Relaxed structures: AuSn

The amount of Y in AuSn was varied, by putting it in place of one Sn atom in cells of 32, 16 and 8 atoms. In each cell the atoms and the lattice relaxed.

Y substituting for Sn in AuSn (P63/mmc), 6.25% Y, relaxed in r2SCAN (our DFT code):
{"group": "P-6m2", "cell": {"a": 8.735, "c": 11.197}, "sites": [["Au", "2h", "1/3", "2/3", 0.1255], ["Au", "2h", "1/3", "2/3", 0.3736], ["Au", "6n", 0.3302, 0.1651, 0.3756], ["Au", "6n", 0.3434, 0.1717, 0.1254], ["Sn", "1b", 0, 0, 0.5], ["Sn", "2i", "2/3", "1/3", 0.2638], ["Sn", "3j", 0.0026, 0.5013, 0], ["Sn", "3k", 0.0014, 0.5007, 0.5], ["Sn", "6n", 0.1654, 0.3308, 0.2462], ["Y", "1a", 0, 0, 0]]}

Y substituting for Sn in AuSn (P63/mmc), 6.25% Y, relaxed in PBEsol (our DFT code):
{"group": "P-6m2", "cell": {"a": 8.693, "c": 11.088}, "sites": [["Au", "2h", "1/3", "2/3", 0.1255], ["Au", "2h", "1/3", "2/3", 0.3737], ["Au", "6n", 0.3303, 0.1651, 0.3754], ["Au", "6n", 0.3431, 0.1716, 0.1253], ["Sn", "1b", 0, 0, 0.5], ["Sn", "2i", "2/3", "1/3", 0.2623], ["Sn", "3j", 0.0027, 0.5014, 0], ["Sn", "3k", 0.0012, 0.5006, 0.5], ["Sn", "6n", 0.1656, 0.3312, 0.2467], ["Y", "1a", 0, 0, 0]]}

Y substituting for Sn in AuSn (P63/mmc), 6.25% Y, relaxed in HSE06 (our DFT code):
{"group": "P-6m2", "cell": {"a": 8.742, "c": 11.171}, "sites": [["Au", "2h", "1/3", "2/3", 0.1254], ["Au", "2h", "1/3", "2/3", 0.3737], ["Au", "6n", 0.3286, 0.1643, 0.3754], ["Au", "6n", 0.3457, 0.1728, 0.1254], ["Sn", "1b", 0, 0, 0.5], ["Sn", "2i", "2/3", "1/3", 0.2662], ["Sn", "3j", 0.0029, 0.5015, 0], ["Sn", "3k", 0.0008, 0.5004, 0.5], ["Sn", "6n", 0.1656, 0.3312, 0.2457], ["Y", "1a", 0, 0, 0]]}

Y substituting for Sn in AuSn (P63/mmc), 6.25% Y, relaxed in HISS (our DFT code):
{"group": "P-6m2", "cell": {"a": 8.706, "c": 11.143}, "sites": [["Au", "2h", "1/3", "2/3", 0.1253], ["Au", "2h", "1/3", "2/3", 0.3737], ["Au", "6n", 0.3278, 0.1639, 0.3754], ["Au", "6n", 0.3472, 0.1736, 0.1256], ["Sn", "1b", 0, 0, 0.5], ["Sn", "2i", "2/3", "1/3", 0.2681], ["Sn", "3j", 0.0027, 0.5014, 0], ["Sn", "3k", 0.0007, 0.5003, 0.5], ["Sn", "6n", 0.1657, 0.3313, 0.2452], ["Y", "1a", 0, 0, 0]]}

Y substituting for Sn in AuSn (P63/mmc), 12.5% Y, relaxed in r2SCAN (our DFT code):
{"group": "Fmm2", "cell": {"a": 8.667, "b": 11.188, "c": 15.303}, "sites": [["Au", "8c", 0, 0.1251, 0.6243], ["Au", "8c", 0, 0.1264, 0.129], ["Au", "16e", 0.2399, 0.1249, 0.3734], ["Sn", "4a", 0, 0, 0.4619], ["Sn", "8b", 0.25, 0.25, 0.0387], ["Sn", "8c", 0, 0.2327, 0.7912], ["Sn", "8d", 0.2485, 0, 0.7094], ["Y", "4a", 0, 0, 0.9592]]}

Y substituting for Sn in AuSn (P63/mmc), 12.5% Y, relaxed in PBEsol (our DFT code):
{"group": "Fmm2", "cell": {"a": 8.634, "b": 11.066, "c": 15.222}, "sites": [["Au", "8c", 0, 0.1251, 0.6244], ["Au", "8c", 0, 0.1263, 0.1288], ["Au", "16e", 0.24, 0.1249, 0.3734], ["Sn", "4a", 0, 0, 0.462], ["Sn", "8b", 0.25, 0.25, 0.0391], ["Sn", "8c", 0, 0.2347, 0.7912], ["Sn", "8d", 0.2487, 0, 0.7091], ["Y", "4a", 0, 0, 0.959]]}

Y substituting for Sn in AuSn (P63/mmc), 12.5% Y, relaxed in HSE06 (our DFT code):
{"group": "Fmm2", "cell": {"a": 8.65, "b": 11.163, "c": 15.35}, "sites": [["Au", "8c", 0, 0.1252, 0.6239], ["Au", "8c", 0, 0.1262, 0.1295], ["Au", "16e", 0.2369, 0.1251, 0.3733], ["Sn", "4a", 0, 0, 0.4631], ["Sn", "8b", 0.25, 0.25, 0.0385], ["Sn", "8c", 0, 0.2307, 0.7904], ["Sn", "8d", 0.2478, 0, 0.7099], ["Y", "4a", 0, 0, 0.959]]}

Y substituting for Sn in AuSn (P63/mmc), 12.5% Y, relaxed in HISS (our DFT code):
{"group": "Fmm2", "cell": {"a": 8.61, "b": 11.134, "c": 15.298}, "sites": [["Au", "8c", 0, 0.1251, 0.6234], ["Au", "8c", 0, 0.1264, 0.1305], ["Au", "16e", 0.2356, 0.1253, 0.3731], ["Sn", "4a", 0, 0, 0.4631], ["Sn", "8b", 0.25, 0.25, 0.0383], ["Sn", "8c", 0, 0.2286, 0.7901], ["Sn", "8d", 0.2475, 0, 0.7101], ["Y", "4a", 0, 0, 0.9593]]}

Y substituting for Sn in AuSn (P63/mmc), 25% Y, relaxed in r2SCAN (our DFT code):
8
Lattice="4.4207 0 0 -2.2103 3.8284 0 0 0 11.0853" pbc="T T T"
Y 0 2.552 1.386
Au 0 0 2.812
Sn 2.21 1.276 4.108
Au 0 0 5.548
Sn 0 2.552 6.928
Au 0 0 8.308
Sn 2.21 1.276 9.748
Au 0 0 11.044

Y substituting for Sn in AuSn (P63/mmc), 25% Y, relaxed in PBEsol (our DFT code):
8
Lattice="4.3941 0 0 -2.197 3.8054 0 0 0 10.9807" pbc="T T T"
Y 0 2.537 1.373
Au 0 0 2.778
Sn 2.197 1.268 4.08
Au 0 0 5.493
Sn 0 2.537 6.863
Au 0 0 8.232
Sn 2.197 1.268 9.645
Au 0 0 10.948

Y substituting for Sn in AuSn (P63/mmc), 25% Y, relaxed in LDA (Quantum ESPRESSO):
8
Lattice="4.352 0 0 -2.176 3.769 0 0 0 10.877" pbc="T T T"
Y 0 2.513 1.36
Au 0 0 2.751
Sn 2.176 1.256 4.04
Au 0 0 5.441
Sn 0 2.513 6.798
Au 0 0 8.155
Sn 2.176 1.256 9.556
Au 0 0 10.845

Y substituting for Sn in AuSn (P63/mmc), 25% Y, relaxed in HSE06 (our DFT code):
8
Lattice="4.4279 0 0 -2.214 3.8347 0 0 0 11.0528" pbc="T T T"
Y 0 2.556 1.382
Au 0 0 2.799
Sn 2.214 1.278 4.106
Au 0 0 5.528
Sn 0 2.556 6.908
Au 0 0 8.288
Sn 2.214 1.278 9.71
Au 0 0 11.017

Y substituting for Sn in AuSn (P63/mmc), 25% Y, relaxed in HISS (our DFT code):
8
Lattice="4.4177 0 0 -2.2088 3.8258 0 0 0 11.0186" pbc="T T T"
Y 0 2.551 1.377
Au 0 0 2.794
Sn 2.209 1.275 4.094
Au 0 0 5.511
Sn 0 2.551 6.887
Au 0 0 8.262
Sn 2.209 1.275 9.679
Au 0 0 10.98
